OsIn3 (P42/mnm)

This crystal was modelled from RuIn3 (P-4n2) by replacing Ru by Os.

We optimised the atoms and lattice with plane-wave HSE06 in VASP, keeping the symmetry. We then ran rSCAN (VASP) on the result. For comparison we relaxed it with r2SCAN (VASP) and the machine-learned potential PET-OMAD-S.

Computing times, on virtual CPUs of a shared Intel Xeon server
Method | k-points | One run
HSE06 (VASP) | 2×2×2 | 9.7 min on 16 CPUs
r2SCAN (VASP) | 5×5×5 | 3.5 min on 6 CPUs
rSCAN (VASP) | 5×5×5 | 17 min on 2 CPUs
r2SCANh (VASP) | 2×2×2 | 6.9 min on 16 CPUs
PET-OMAD-S | n/a | under 1 s on 1 CPU
One run is the wall time to compute the 16-atom cell from scratch, at fixed geometry with those k-points, plus any analysis of its bands, orbitals and charges, which differs between methods. Semilocal runs correct the energies, forces and stresses of HSE06 (VASP) for a coarse k-mesh, and a single run's time leaves them out.

Spin-orbit coupling is left out of the properties listed below, though the crystal holds Os. The HSE06 k-mesh is coarse, which can put its gap about 0.05 eV off.

The crystal is tetragonal (P42/mnm). Its primitive cell in POSCAR format:
OsIn3
1.0
7.0199 0 0
0 7.0199 0
0 0 7.3351
Os In
4 12
Direct
0.1563 0.3437 0.25
0.3437 0.8437 0.75
0.8437 0.6563 0.25
0.6563 0.1563 0.75
0 0 0.25
0 0 0.75
0.5 0.5 0.75
0.5 0.5 0.25
0.1555 0.6555 0.4864
0.6555 0.8445 0.5136
0.8445 0.3445 0.4864
0.3445 0.1555 0.5136
0.3445 0.1555 0.9864
0.8445 0.3445 0.0136
0.6555 0.8445 0.9864
0.1555 0.6555 0.0136

Property | HSE06 | r2SCAN | PET-OMAD-S | rSCAN
Band gap (eV) | 0.82 | 0.61 | n/a | 0.56
Formation energy (eV/atom) | −0.110 | −0.079 | 0.042 | n/a
Volume per atom (Å³) | 22.59 | 22.80 | 22.25 | n/a
Bulk modulus (GPa) | n/a | n/a | 106 | n/a
Harmonic-mean electron mass (m_e) | 0.527 | 0.585 | n/a | 0.561
Harmonic-mean hole mass (m_e) | 0.46 | n/a | n/a | n/a

In HSE06 the gap is indirect.

At 0 K, PET-OMAD-S finds no imaginary vibration at the zone centre.